Orthorhombic HfNb6C2N5 from first principles

The starting structure is that of NbN (Fm-3m), with 2/7 of the N replaced by C and 1/7 of the Nb replaced by Hf in one ordered arrangement.

Method
The DFT code relaxed the cell in r2SCAN, with the DFT code's soft PAW datasets, plane waves to 500 eV, Gaussian smearing of 0.1 eV. That geometry also served for the hybrid HSE06. A copy was also relaxed with PBEsol.

Computing times, on virtual CPUs of a shared Intel Xeon server
Method | k-points | One run
r2SCAN | 10×10×10 | 2.3 min on 8 CPUs
PBEsol | 10×10×10 | 2.7 min on 6 CPUs
r2SCAN+D3(BJ) | 10×10×10 | 2.7 min on 6 CPUs
HSE06 | 10×10×10 | 5.6 min on 16 CPUs
HISS | 10×10×10 | 7.5 min on 16 CPUs
One run is the wall time to compute the 14-atom cell from scratch, at fixed geometry with those k-points, plus any analysis of its bands, orbitals and charges, which differs between methods.

A machine-learned potential finds that this structure, once disturbed, distorts and gains at least 21 meV per atom. The formation energy's elemental references include diamond-cubic C. HSE06 tends to make a metal's bands too wide and its moments too large, so a GGA is often nearer to measurement. The density of states is a broadened average over interpolated bands, and can be 20% or more from the value at the Fermi level itself. The k-mesh alone can make changes of about 3% in the density of states, so its trend here is hardly resolved.

Structure
data_HfNb6C2N5
_symmetry_space_group_name_H-M 'Imm2'
_symmetry_Int_Tables_number 44
_cell_length_a 3.153
_cell_length_b 4.421
_cell_length_c 22.223
_cell_angle_alpha 90
_cell_angle_beta 90
_cell_angle_gamma 90
loop_
_atom_site_label
_atom_site_fract_x
_atom_site_fract_y
_atom_site_fract_z
C1 0 0 0.7137
C2 0 0 0.1403
N1 0 0 0.9975
N2 0 0 0.8555
N3 0 0 0.5705
N4 0 0 0.4331
N5 0 0 0.2888
Nb1 0.5 0 0.3648
Nb2 0.5 0 0.2084
Nb3 0.5 0 0.0713
Nb4 0 0.5 0.4249
Nb5 0 0.5 0.1448
Nb6 0 0.5 0.0012
Hf1 0 0.5 0.2851

Properties
Method | Formation energy (eV/atom) | Volume per atom (Å³) | Density of states within 0.4 eV of E_F (states/eV per atom)
r2SCAN | −1.114 | 11.06 | 0.40
HSE06 | n/a | n/a | 0.34
PBEsol | −1.117 | 10.82 | 0.42

It has no band gap in r2SCAN, and the states at the Fermi level are mainly Nb d. It has none in HSE06 or HISS either.

Stability
At 0 K, PBEsol finds a vibration that is very soft or unstable.